Relaxed structures: SnPtS2Te2

In SnPtS2Te2, one Te atom in 8 (next to 2 Pt and 1 Sn) was replaced by P, Sb or Bi. All runs used one cell of 24 atoms, in which the atoms and the lattice relaxed.

SnPtS2Te2 (Imm2), relaxed in r2SCAN+rVV10:
{"group": "Imm2", "cell": {"a": 7.61, "b": 7.765, "c": 10.542}, "sites": [["Pt", "4c", 0.2422, 0.5, 0.8783], ["S", "4c", 0.2397, 0, 0.6158], ["S", "4d", 0, 0.2903, 0.8775], ["Sn", "4d", 0, 0.2345, 0.6364], ["Te", "4c", 0.2316, 0, 0.1271], ["Te", "4d", 0, 0.2309, 0.365]]}

SnPtS2Te2 (Imm2), relaxed in HSE03:
{"group": "Imm2", "cell": {"a": 7.662, "b": 7.84, "c": 10.632}, "sites": [["Pt", "4c", 0.2408, 0.5, 0.8789], ["S", "4c", 0.2353, 0, 0.6134], ["S", "4d", 0, 0.2948, 0.8748], ["Sn", "4d", 0, 0.2352, 0.6355], ["Te", "4c", 0.235, 0, 0.131], ["Te", "4d", 0, 0.224, 0.3664]]}

SnPtS2Te2 (Imm2), relaxed in HSE06:
{"group": "Imm2", "cell": {"a": 7.662, "b": 7.825, "c": 10.623}, "sites": [["Pt", "4c", 0.2408, 0.5, 0.8789], ["S", "4c", 0.2349, 0, 0.6134], ["S", "4d", 0, 0.2946, 0.8746], ["Sn", "4d", 0, 0.2355, 0.6355], ["Te", "4c", 0.2354, 0, 0.131], ["Te", "4d", 0, 0.2239, 0.3665]]}

P substituting for Te (next to 2 Pt and 1 Sn) in SnPtS2Te2 (Imm2), 1 in 8, relaxed in r2SCAN:
24
Lattice="0 -7.4445 0 -7.995 0 0.0537 0.0727 0 -10.5587" pbc="T T T"
Pt -3.961 -5.589 -9.28
P -5.458 -3.722 -9.283
Pt -3.961 -1.856 -9.28
S -5.621 0 -9.259
S -2.235 0 -9.193
Te -2.123 -3.722 -9.122
Sn -6.176 0 -6.738
Sn -1.825 0 -6.729
Te -4.039 -5.413 -6.638
Te -4.039 -2.032 -6.638
S 0.005 -5.623 -6.474
S 0.005 -1.822 -6.474
Pt 0.027 -5.522 -3.962
Pt 0.027 -1.923 -3.962
S -1.628 -3.722 -3.947
Te -1.795 0 -3.872
S -6.314 -3.722 -3.827
Te -6.146 0 -3.846
Sn -2.154 -3.722 -1.418
Te 0.002 -5.739 -1.32
Sn -5.788 -3.722 -1.262
Te 0.002 -1.705 -1.32
S -3.945 -5.566 -1.189
S -3.945 -1.879 -1.189

P substituting for Te (next to 2 Pt and 1 Sn) in SnPtS2Te2 (Imm2), 1 in 8, relaxed in PBEsol:
24
Lattice="0 -7.3773 0 -7.908 0 0.0543 0.0737 0 -10.4097" pbc="T T T"
Pt -3.91 -5.549 -9.157
Pt -3.91 -1.829 -9.157
S -5.554 0 -9.166
P -5.394 -3.689 -9.143
S -2.214 0 -9.085
Te -2.077 -3.689 -8.953
Sn -6.124 0 -6.652
Sn -1.831 0 -6.617
Te -4.014 -5.325 -6.523
Te -4.014 -2.052 -6.523
S -0.015 -5.549 -6.385
S -0.015 -1.828 -6.385
Pt 0.027 -5.471 -3.914
S -1.612 -3.689 -3.918
Pt 0.027 -1.907 -3.914
S -6.241 -3.689 -3.812
Te -6.057 0 -3.767
Te -1.795 0 -3.766
Sn -2.111 -3.689 -1.397
Sn -5.714 -3.689 -1.269
Te -7.889 -5.726 -1.221
S -3.888 -5.542 -1.187
S -3.888 -1.835 -1.187
Te -7.889 -1.652 -1.221

P substituting for Te (next to 2 Pt and 1 Sn) in SnPtS2Te2 (Imm2), 1 in 8, relaxed in HSE03:
24
Lattice="0 -7.4254 0 -8.0034 0 0.0546 0.0741 0 -10.5318" pbc="T T T"
Pt -3.961 -5.584 -9.263
Pt -3.961 -1.842 -9.263
P -5.452 -3.713 -9.249
S -5.616 0 -9.225
S -2.248 0 -9.163
Te -2.15 -3.713 -9.098
Sn -6.178 0 -6.718
Sn -1.822 0 -6.71
Te -4.04 -5.399 -6.638
Te -4.04 -2.026 -6.638
S 0.009 -5.621 -6.451
S 0.009 -1.805 -6.451
Pt 0.028 -5.502 -3.957
Pt 0.028 -1.923 -3.957
S -1.619 -3.713 -3.927
Te -1.775 0 -3.862
S -6.332 -3.713 -3.8
Te -6.173 0 -3.83
Sn -2.157 -3.713 -1.411
Te 0 -5.723 -1.331
Te 0 -1.702 -1.331
S -3.949 -5.54 -1.184
Sn -5.792 -3.713 -1.249
S -3.949 -1.886 -1.184

P substituting for Te (next to 2 Pt and 1 Sn) in SnPtS2Te2 (Imm2), 1 in 8, relaxed in HSE06:
24
Lattice="0 -7.4172 0 -7.9938 0 0.0544 0.0739 0 -10.5222" pbc="T T T"
Pt -3.957 -5.579 -9.254
Pt -3.957 -1.839 -9.254
P -5.448 -3.709 -9.24
S -5.611 0 -9.215
S -2.243 0 -9.154
Te -2.149 -3.709 -9.091
Sn -6.17 0 -6.711
Sn -1.819 0 -6.705
Te -4.034 -5.396 -6.633
Te -4.034 -2.021 -6.633
S 0.01 -5.615 -6.445
S 0.01 -1.802 -6.445
Pt 0.028 -5.496 -3.954
Pt 0.028 -1.922 -3.954
S -1.619 -3.709 -3.922
Te -1.772 0 -3.861
S -6.323 -3.709 -3.794
Te -6.166 0 -3.827
Sn -2.156 -3.709 -1.41
Te -0.001 -5.715 -1.331
Te -0.001 -1.702 -1.331
S -3.945 -5.533 -1.183
Sn -5.785 -3.709 -1.246
S -3.945 -1.884 -1.183

Sb substituting for Te (next to 2 Pt and 1 Sn) in SnPtS2Te2 (Imm2), 1 in 8, relaxed in r2SCAN:
24
Lattice="0 -7.5362 0 -7.9834 0 -0.0073 -0.0091 0 -10.6319" pbc="T T T"
Pt -3.989 -5.715 -9.354
Pt -3.989 -1.822 -9.354
S -5.618 0 -9.316
S -2.164 0 -9.306
Sb -5.792 -3.768 -9.156
Te -2.214 -3.768 -9.248
Sn -6.136 0 -6.78
Sn -1.782 0 -6.841
Te -3.997 -5.513 -6.718
Te -3.997 -2.023 -6.718
S -7.957 -5.704 -6.535
S -7.957 -1.832 -6.535
Pt -0.016 -5.593 -4.013
S -1.657 -3.768 -4.009
Pt -0.016 -1.943 -4.013
Te -1.82 0 -3.971
S -6.353 -3.768 -3.904
Te -6.193 0 -3.904
Sn -2.205 -3.768 -1.467
Te -0.099 -5.826 -1.377
Sn -5.864 -3.768 -1.359
Te -0.099 -1.71 -1.377
S -4.006 -5.604 -1.203
S -4.006 -1.932 -1.203

Sb substituting for Te (next to 2 Pt and 1 Sn) in SnPtS2Te2 (Imm2), 1 in 8, relaxed in PBEsol:
24
Lattice="0 -7.4693 0 -7.8617 0 0.0003 0.001 0 -10.4722" pbc="T T T"
Pt -3.912 -5.674 -9.222
Pt -3.912 -1.796 -9.222
S -5.526 0 -9.195
S -2.13 0 -9.215
Te -2.137 -3.735 -9.087
Sb -5.714 -3.735 -8.956
Sn -6.02 0 -6.665
Sn -1.748 0 -6.743
Te -3.918 -5.418 -6.593
Te -3.918 -2.051 -6.593
S -7.824 -5.627 -6.436
S -7.824 -1.843 -6.436
Pt -0.013 -5.544 -3.962
S -1.636 -3.735 -3.989
Pt -0.013 -1.926 -3.962
S -6.249 -3.735 -3.866
Te -1.823 0 -3.878
Te -6.066 0 -3.798
Sn -2.173 -3.735 -1.464
Te -0.104 -5.826 -1.328
Sn -5.789 -3.735 -1.335
Te -0.104 -1.644 -1.328
S -3.958 -5.577 -1.196
S -3.958 -1.892 -1.196

Sb substituting for Te (next to 2 Pt and 1 Sn) in SnPtS2Te2 (Imm2), 1 in 8, relaxed in HSE03:
24
Lattice="0 -7.5114 0 -8.0024 0 -0.0115 -0.0146 0 -10.61" pbc="T T T"
Pt -3.999 -5.705 -9.344
Pt -3.999 -1.807 -9.344
S -5.625 0 -9.288
S -2.184 0 -9.284
Te -2.246 -3.756 -9.234
Sb -5.79 -3.756 -9.12
Sn -6.147 0 -6.766
Sn -1.776 0 -6.832
Te -4.005 -5.498 -6.723
Te -4.005 -2.013 -6.723
S -7.97 -5.696 -6.521
S -7.97 -1.816 -6.521
Pt -0.019 -5.568 -4.01
S -1.652 -3.756 -3.993
Pt -0.019 -1.943 -4.01
Te -1.804 0 -3.973
S -6.387 -3.756 -3.878
Te -6.235 0 -3.896
Sn -2.222 -3.756 -1.467
Te -0.113 -5.807 -1.39
Te -0.113 -1.704 -1.39
Sn -5.883 -3.756 -1.341
S -4.021 -5.574 -1.199
S -4.021 -1.937 -1.199

Sb substituting for Te (next to 2 Pt and 1 Sn) in SnPtS2Te2 (Imm2), 1 in 8, relaxed in HSE06:
24
Lattice="0 -7.4997 0 -7.9962 0 -0.0116 -0.0149 0 -10.6038" pbc="T T T"
Pt -3.996 -5.696 -9.338
Pt -3.996 -1.803 -9.338
S -5.623 0 -9.28
S -2.18 0 -9.276
Te -2.246 -3.75 -9.23
Sb -5.787 -3.75 -9.12
Sn -6.143 0 -6.762
Sn -1.774 0 -6.828
Te -4.002 -5.492 -6.721
Te -4.002 -2.008 -6.721
S -7.963 -5.687 -6.516
S -7.963 -1.813 -6.516
Pt -0.019 -5.559 -4.008
S -1.652 -3.75 -3.989
Pt -0.019 -1.941 -4.008
Te -1.802 0 -3.974
S -6.381 -3.75 -3.872
Te -6.231 0 -3.895
Sn -2.222 -3.75 -1.465
Te -0.113 -5.796 -1.391
Te -0.113 -1.704 -1.391
Sn -5.876 -3.75 -1.339
S -4.017 -5.566 -1.198
S -4.017 -1.934 -1.198

Bi substituting for Te (next to 2 Pt and 1 Sn) in SnPtS2Te2 (Imm2), 1 in 8, relaxed in r2SCAN:
24
Lattice="0 -7.5756 0 -7.965 0 -0.0267 -0.035 0 -10.632" pbc="T T T"
Pt -3.994 -5.758 -9.365
Pt -3.994 -1.817 -9.365
Te -2.244 -3.788 -9.273
S -5.609 0 -9.316
S -2.132 0 -9.336
Bi -5.899 -3.788 -9.056
Sn -1.76 0 -6.876
Sn -6.096 0 -6.777
Te -3.972 -5.552 -6.732
Te -3.972 -2.023 -6.732
S -7.918 -5.74 -6.568
S -7.918 -1.835 -6.568
Pt -0.024 -5.623 -4.019
S -1.658 -3.788 -4.027
Pt -0.024 -1.953 -4.019
Te -1.819 0 -4.002
S -6.351 -3.788 -3.904
Te -6.191 0 -3.908
Sn -2.225 -3.788 -1.489
Te -0.141 -5.866 -1.386
Sn -5.889 -3.788 -1.361
Te -0.141 -1.709 -1.386
S -4.033 -5.618 -1.207
S -4.033 -1.958 -1.207

Bi substituting for Te (next to 2 Pt and 1 Sn) in SnPtS2Te2 (Imm2), 1 in 8, relaxed in PBEsol:
24
Lattice="0 -7.5119 0 -7.8258 0 -0.0202 -0.0263 0 -10.4659" pbc="T T T"
S -2.091 0 -9.26
Pt -3.907 -5.719 -9.23
Pt -3.907 -1.793 -9.23
S -5.504 0 -9.178
Te -2.155 -3.756 -9.123
Bi -5.813 -3.756 -8.818
Sn -1.7 0 -6.792
Te -3.856 -5.457 -6.602
Te -3.856 -2.055 -6.602
Sn -5.939 0 -6.642
S -7.747 -5.665 -6.469
S -7.747 -1.847 -6.469
Pt -0.02 -5.574 -3.966
S -1.636 -3.756 -4.019
Pt -0.02 -1.937 -3.966
S -6.233 -3.756 -3.852
Te -1.822 0 -3.921
Te -6.05 0 -3.783
Sn -2.214 -3.756 -1.503
Te -0.173 -5.873 -1.336
Sn -5.832 -3.756 -1.318
Te -0.173 -1.639 -1.336
S -4.001 -5.591 -1.199
S -4.001 -1.921 -1.199

Bi substituting for Te (next to 2 Pt and 1 Sn) in SnPtS2Te2 (Imm2), 1 in 8, relaxed in r2SCAN+rVV10:
24
Lattice="0 -7.5352 0 -7.8599 0 -0.0141 -0.0181 0 -10.5148" pbc="T T T"
Pt -3.93 -5.728 -9.26
Pt -3.93 -1.808 -9.26
S -2.072 0 -9.255
S -5.551 0 -9.228
Te -2.172 -3.768 -9.147
Bi -5.844 -3.768 -8.931
Sn -1.744 0 -6.797
Sn -6.008 0 -6.697
Te -3.916 -5.503 -6.627
Te -3.916 -2.032 -6.627
S -7.814 -5.695 -6.496
S -7.814 -1.841 -6.496
Pt -0.014 -5.596 -3.973
S -1.652 -3.768 -3.997
Pt -0.014 -1.939 -3.973
S -6.231 -3.768 -3.879
Te -1.819 0 -3.925
Te -6.069 0 -3.834
Sn -2.179 -3.768 -1.474
Sn -5.797 -3.768 -1.356
Te -0.121 -5.854 -1.336
Te -0.121 -1.681 -1.336
S -3.973 -5.604 -1.214
S -3.973 -1.932 -1.214

Bi substituting for Te (next to 2 Pt and 1 Sn) in SnPtS2Te2 (Imm2), 1 in 8, relaxed in HSE03:
24
Lattice="0 -7.5449 0 -7.9847 0 -0.0352 -0.0465 0 -10.6159" pbc="T T T"
Pt -4.008 -5.743 -9.36
Pt -4.008 -1.802 -9.36
Te -2.276 -3.772 -9.271
S -5.621 0 -9.291
S -2.155 0 -9.32
Bi -5.901 -3.772 -9.028
Sn -1.751 0 -6.874
Sn -6.105 0 -6.766
Te -3.976 -5.53 -6.741
Te -3.976 -2.015 -6.741
S -7.93 -5.725 -6.562
S -7.93 -1.82 -6.562
Pt -0.03 -5.592 -4.02
S -1.657 -3.772 -4.018
Pt -0.03 -1.952 -4.02
Te -1.807 0 -4.012
S -6.389 -3.772 -3.88
Te -6.235 0 -3.903
Sn -2.251 -3.772 -1.494
Te -0.165 -5.843 -1.404
Te -0.165 -1.701 -1.404
Sn -5.916 -3.772 -1.34
S -4.053 -5.586 -1.204
S -4.053 -1.959 -1.204

Bi substituting for Te (next to 2 Pt and 1 Sn) in SnPtS2Te2 (Imm2), 1 in 8, relaxed in HSE06:
24
Lattice="0 -7.5294 0 -7.9832 0 -0.036 -0.0476 0 -10.6109" pbc="T T T"
Pt -4.008 -5.732 -9.356
Pt -4.008 -1.798 -9.356
Te -2.279 -3.765 -9.267
S -5.623 0 -9.286
S -2.153 0 -9.311
Bi -5.902 -3.765 -9.032
Sn -1.751 0 -6.87
Sn -6.107 0 -6.764
Te -3.977 -5.521 -6.739
Te -3.977 -2.008 -6.739
S -7.929 -5.713 -6.558
S -7.929 -1.816 -6.558
Pt -0.03 -5.58 -4.018
S -1.659 -3.765 -4.013
Pt -0.03 -1.949 -4.018
Te -1.805 0 -4.013
S -6.388 -3.765 -3.875
Te -6.237 0 -3.904
Sn -2.252 -3.765 -1.492
Te -0.165 -5.829 -1.407
Te -0.165 -1.701 -1.407
Sn -5.912 -3.765 -1.336
S -4.05 -5.575 -1.204
S -4.05 -1.954 -1.204
